Ca2TiGeN4 (I-4)

Ca2TiGeN4 was derived from CaGeN2 (I-42d) by replacing 50% of the Ge by Ti in an ordered pattern.

Method
We optimised the atoms and lattice with plane-wave PBEsol in VASP, keeping the symmetry. We then ran TPSS (VASP) on the result. For comparison we relaxed it with the machine-learned potential SevenNet-l3i5.

Computing times, on virtual CPUs of a shared server
Method | k-points | One run
PBEsol (VASP) | 7×7×7 | 3.3 min on 1 CPU
TPSS (VASP) | 7×7×7 | 6.6 min on 2 CPUs
SevenNet-l3i5 | n/a | under 1 s on 1 CPU
One run is the wall time to compute the 8-atom cell from scratch, at fixed geometry with those k-points, plus any analysis of its bands, orbitals and charges, which differs between methods.

Properties
Band gap (eV): PBEsol gives 2.80, TPSS gives 3.00
Formation energy (eV/atom): PBEsol gives −1.091, SevenNet-l3i5 gives −1.000
Volume per atom (Å³): PBEsol gives 13.72, SevenNet-l3i5 gives 14.31
Harmonic-mean electron mass (m_e): TPSS gives 1.051

In PBEsol the gap is indirect; the valence edge is mainly N p; the conduction edge is mainly Ti d. Local-orbital vdW-DF-C09 in the program SIESTA disagrees on the formation energy, giving −1.381 eV/atom.

Stability
At 0 K, PBEsol finds no imaginary vibration at the zone centre, though local-orbital vdW-DF-C09 in the program SIESTA finds it unstable against strain. Its PBEsol energy of mixing from CaGeN2 and CaTiN2 in the I-42d structure is +35 meV/atom.

Structure
The crystal is tetragonal (I-4). Its primitive cell in JSON:
{"lattice_angstrom": [[-2.6889, 2.6889, 3.7941], [2.6889, -2.6889, 3.7941], [2.6889, 2.6889, -3.7941]], "species": ["N", "N", "N", "N", "Ca", "Ca", "Ti", "Ge"], "fractional": [[0.051, 0.1218, 0.4204], [0.8782, 0.2986, 0.9292], [0.7014, 0.6306, 0.5796], [0.3694, 0.949, 0.0708], [0.5, 0.5, 0.0], [0.25, 0.75, 0.5], [0.75, 0.25, 0.5], [0.0, 0.0, 0.0]]}